Relaxed structures: K3Ni2F7

In K3Ni2F7, one F atom in 14 (site 3 of 3) was replaced by O or Se. All runs used one cell of 24 atoms, in which the atoms and the lattice relaxed.

K3Ni2F7 (I4/mmm), spin-polarized, not the ground state, relaxed in r2SCAN:
{"group": "I4/mmm", "cell": {"a": 4.009, "c": 21.0}, "sites": [["F", "2b", 0, 0, 0.5], ["F", "4e", 0, 0, 0.3092], ["F", "8g", 0, 0.5, 0.0949], ["K", "2a", 0, 0, 0], ["K", "4e", 0, 0, 0.1843], ["Ni", "4e", 0, 0, 0.4038]]}

K3Ni2F7 (I4/mmm), spin-polarized, not the ground state, relaxed in r2SCAN0:
{"group": "I4/mmm", "cell": {"a": 3.99, "c": 20.94}, "sites": [["F", "2b", 0, 0, 0.5], ["F", "4e", 0, 0, 0.3094], ["F", "8g", 0, 0.5, 0.0948], ["K", "2a", 0, 0, 0], ["K", "4e", 0, 0, 0.1846], ["Ni", "4e", 0, 0, 0.4041]]}

O substituting for F (site 3 of 3) in K3Ni2F7 (I4/mmm), 1 in 14, spin-polarized, not the ground state, relaxed in r2SCAN:
24
Lattice="-3.9479 4.0159 0 3.9479 4.0159 0 -1.974 -2.008 -10.562" pbc="T T T"
O -1.974 0 -8.636
Ni -0.102 0 -8.524
F -3.948 2.008 -8.543
F 0 2.008 -8.54
F -1.974 4.016 -8.527
Ni 0.102 4.016 -8.524
K -1.973 2.037 -6.647
K -1.975 5.995 -6.647
F -0.01 -0.002 -6.535
F 0.01 4.018 -6.535
F -1.956 2.012 -4.026
F 1.956 2.003 -4.026
K -0.004 0.003 -3.895
K 0.005 4.013 -3.895
Ni -1.973 2.009 -2.027
F 0 2.008 -1.979
Ni 1.973 2.007 -2.027
F -1.974 4.016 -2.005
F 1.974 4.016 -2.008
F 0 6.024 -2.043
K 0 4.037 -0.015
F -1.919 6.025 0
F 1.919 6.023 0
K 0 8.01 -0.015

O substituting for F (site 3 of 3) in K3Ni2F7 (I4/mmm), 1 in 14, spin-polarized, not the ground state, relaxed in PBEsol:
24
Lattice="-3.8952 4.0382 0 3.8957 4.0387 0 -1.9478 -2.0193 -10.4768" pbc="T T T"
K -1.947 2.062 -10.458
F -3.827 4.042 -10.468
F -0.068 4.035 -10.468
K -1.948 6.015 -10.458
O -1.948 0 -8.669
F -3.895 2.019 -8.46
F 0 2.019 -8.456
Ni -0.159 0 -8.448
F -1.947 4.038 -8.425
Ni 0.159 4.039 -8.448
K -1.947 2.063 -6.63
K -1.948 6.013 -6.63
F -0.083 -0.003 -6.496
F 0.083 4.042 -6.496
F -1.918 2.034 -3.994
F 1.919 2.005 -3.994
K -0.01 0.006 -3.856
K 0.01 4.033 -3.856
Ni -1.944 2.021 -2.005
Ni 1.944 2.017 -2.005
F -1.947 4.038 -1.983
F 1.948 4.039 -1.995
F 0 6.058 -2.044
F 0 2.019 -1.934

O substituting for F (site 3 of 3) in K3Ni2F7 (I4/mmm), 1 in 14, spin-polarized, not the ground state, relaxed in r2SCAN+rVV10:
24
Lattice="-3.929 3.9948 0 3.9291 3.9948 0 -1.9645 -1.9974 -10.4955" pbc="T T T"
O -1.965 0 -8.569
Ni -0.098 0 -8.468
F -3.929 1.997 -8.493
F 0 1.997 -8.49
F -1.964 3.995 -8.476
Ni 0.098 3.995 -8.468
K -1.964 2.024 -6.604
K -1.965 5.966 -6.604
F -0.004 -0.002 -6.482
F 0.004 3.997 -6.482
F -1.946 2.001 -4.013
F 1.946 1.994 -4.013
K -0.004 0.003 -3.873
K 0.004 3.991 -3.873
Ni -1.964 1.998 -2.018
F 0 1.997 -1.966
Ni 1.964 1.997 -2.018
F -1.965 3.995 -1.992
F 1.965 3.995 -1.994
F 0 5.992 -2.03
K 0 4.014 -0.014
F -1.91 5.993 0.001
F 1.91 5.991 0.001
K 0 7.971 -0.014

O substituting for F (site 3 of 3) in K3Ni2F7 (I4/mmm), 1 in 14, spin-polarized, not the ground state, relaxed in HSE06:
24
Lattice="-3.9955 4.0506 0 3.9954 4.0505 0 -1.9977 -2.0252 -10.6602" pbc="T T T"
O -1.998 0 -8.655
Ni -0.06 0 -8.612
F -3.995 2.025 -8.632
F 0 2.025 -8.63
F -1.998 4.051 -8.627
Ni 0.06 4.051 -8.612
K -1.997 2.064 -6.691
K -1.998 6.037 -6.691
F -3.98 4.049 -6.602
F -0.015 4.052 -6.602
F -1.986 2.028 -4.048
F 1.986 2.022 -4.048
K -0.004 0.002 -3.939
K 0.004 4.049 -3.939
Ni -1.996 2.026 -2.045
F 0 2.025 -2.012
Ni 1.996 2.025 -2.045
F -1.998 4.051 -2.028
F 1.998 4.05 -2.03
F 0 6.076 -2.049
K 0 4.078 -0.025
F -1.966 6.077 -0.009
F 1.966 6.075 -0.009
K 0 8.074 -0.025

O substituting for F (site 3 of 3) in K3Ni2F7 (I4/mmm), 1 in 14, spin-polarized, not the ground state, relaxed in r2SCAN0:
24
Lattice="-3.9631 3.9991 0 3.9631 3.9991 0 -1.9815 -1.9995 -10.5304" pbc="T T T"
O -1.982 0 -8.547
Ni -0.036 0 -8.508
F -3.963 2 -8.531
F 0 2 -8.53
F -1.982 3.999 -8.529
Ni 0.036 3.999 -8.508
K -1.981 2.031 -6.61
K -1.982 5.967 -6.61
F -3.936 3.998 -6.51
F -0.027 4 -6.51
F -1.969 2 -4.006
F 1.969 1.999 -4.006
K -0.002 0.002 -3.889
K 0.002 3.997 -3.889
Ni -1.981 2 -2.019
F 0 2 -1.982
Ni 1.981 1.999 -2.019
F -1.982 3.999 -2.001
F 1.982 3.999 -2.001
F 0 5.999 -2.023
K 0 4.02 -0.028
F -1.946 5.999 -0.009
F 1.946 5.998 -0.009
K 0 7.977 -0.028

Se substituting for F (site 3 of 3) in K3Ni2F7 (I4/mmm), 1 in 14, spin-polarized, not the ground state, relaxed in r2SCAN:
24
Lattice="-4.2216 4.0934 0 4.2123 4.0839 0 -2.1061 -2.0419 -10.6269" pbc="T T T"
Se -2.108 0.002 -8.905
F -2.113 4.091 -8.566
F -4.219 2.049 -8.471
F -0.002 2.044 -8.451
Ni -4.094 4.092 -8.479
Ni -0.132 4.09 -8.479
K -2.112 2.162 -6.574
K -2.114 6.02 -6.574
F -4.009 4.081 -6.489
F -0.217 4.101 -6.489
F -1.986 2.029 -4.001
F 1.981 2.059 -4.001
K -0.005 0.055 -3.878
K 0 4.034 -3.878
F -0.007 6.133 -2.224
F -2.113 4.091 -2.063
Ni -2.1 2.045 -2.041
Ni 2.096 2.044 -2.041
F 2.104 4.086 -2.044
F -0.002 2.044 -1.946
K -0.01 4.292 -0.268
K -0.004 7.973 -0.268
F -1.842 6.132 -0.068
F 1.828 6.134 -0.068

Se substituting for F (site 3 of 3) in K3Ni2F7 (I4/mmm), 1 in 14, spin-polarized, not the ground state, relaxed in PBEsol:
24
Lattice="-4.1686 4.0927 0 4.1615 4.0855 0 -2.0808 -2.0428 -10.4874" pbc="T T T"
Se -2.083 0.002 -8.802
F -4.167 2.048 -8.393
F -0.002 2.045 -8.377
Ni -4.083 4.091 -8.395
F -2.086 4.091 -8.436
Ni -0.089 4.09 -8.395
K -2.086 2.174 -6.541
K -2.086 6.008 -6.541
F -4.039 4.082 -6.435
F -0.134 4.1 -6.435
F -1.965 2.038 -3.958
F 1.961 2.051 -3.958
K -0.013 0.052 -3.821
K 0.01 4.037 -3.821
F -0.005 6.134 -2.173
Ni -2.065 2.046 -2.006
Ni 2.062 2.043 -2.006
F -2.086 4.091 -2.017
F 2.079 4.087 -2.004
F -0.002 2.045 -1.9
K -0.007 4.321 -0.217
K -0.003 7.947 -0.217
F -1.863 6.134 -0.013
F 1.852 6.133 -0.013

Se substituting for F (site 3 of 3) in K3Ni2F7 (I4/mmm), 1 in 14, spin-polarized, not the ground state, relaxed in r2SCAN+rVV10:
24
Lattice="-4.199 4.068 0 4.1879 4.0566 0 -2.0939 -2.0283 -10.5572" pbc="T T T"
Se -2.097 0.003 -8.85
F -2.102 4.065 -8.502
F -4.196 2.037 -8.429
F -0.003 2.031 -8.409
Ni -4.073 4.066 -8.428
Ni -0.131 4.064 -8.428
K -2.102 2.141 -6.534
K -2.102 5.989 -6.534
F -3.998 4.055 -6.439
F -0.207 4.075 -6.439
F -1.978 2.017 -3.984
F 1.972 2.046 -3.984
K -0.005 0.052 -3.856
K 0 4.011 -3.856
F -0.008 6.093 -2.209
Ni -2.089 2.032 -2.027
Ni 2.084 2.03 -2.027
F -2.102 4.065 -2.047
F 2.091 4.059 -2.027
F -0.003 2.031 -1.929
K -0.011 4.263 -0.261
K -0.006 7.924 -0.261
F -1.83 6.093 -0.057
F 1.813 6.094 -0.057

Se substituting for F (site 3 of 3) in K3Ni2F7 (I4/mmm), 1 in 14, spin-polarized, not the ground state, relaxed in HSE06:
24
Lattice="-4.2954 4.1258 0 4.2815 4.1118 0 -2.1408 -2.0559 -10.7169" pbc="T T T"
Se -2.144 0.004 -8.912
F -2.151 4.122 -8.669
F -4.292 2.066 -8.551
Ni -4.129 4.123 -8.556
Ni -0.173 4.122 -8.556
F -0.003 2.059 -8.527
K -2.15 2.2 -6.599
F -4.028 4.11 -6.551
F -0.274 4.135 -6.551
K -2.152 6.045 -6.599
F -2.002 2.033 -4.024
F 1.995 2.086 -4.024
K -0.009 0.064 -3.915
K 0.003 4.054 -3.915
F -0.01 6.178 -2.253
Ni -2.138 2.06 -2.062
Ni 2.132 2.058 -2.062
F -2.151 4.122 -2.092
F 2.137 4.115 -2.057
F -0.003 2.059 -1.96
K -0.014 4.311 -0.275
K -0.007 8.046 -0.275
F -1.873 6.175 -0.092
F 1.852 6.182 -0.092

Se substituting for F (site 3 of 3) in K3Ni2F7 (I4/mmm), 1 in 14, spin-polarized, not the ground state, relaxed in r2SCAN0:
24
Lattice="-4.285 4.0832 0 4.2714 4.0694 0 -2.1357 -2.0347 -10.5289" pbc="T T T"
Se -2.139 0.003 -8.628
F -2.146 4.08 -8.565
F -4.282 2.045 -8.465
F -0.003 2.038 -8.457
Ni -4.099 4.081 -8.468
Ni -0.193 4.079 -8.468
K -2.146 2.22 -6.482
F -3.977 4.074 -6.455
F -0.315 4.086 -6.455
K -2.146 5.94 -6.482
F -1.999 2.015 -3.953
F 1.992 2.062 -3.953
K -0.014 0.064 -3.847
K 0.007 4.012 -3.847
F -0.01 6.114 -2.187
Ni -2.136 2.04 -2.014
Ni 2.129 2.036 -2.014
F -2.146 4.08 -2.036
F 2.132 4.073 -2.004
F -0.003 2.038 -1.91
K -0.012 4.243 -0.237
K -0.009 7.986 -0.237
F -1.872 6.11 -0.063
F 1.852 6.119 -0.063
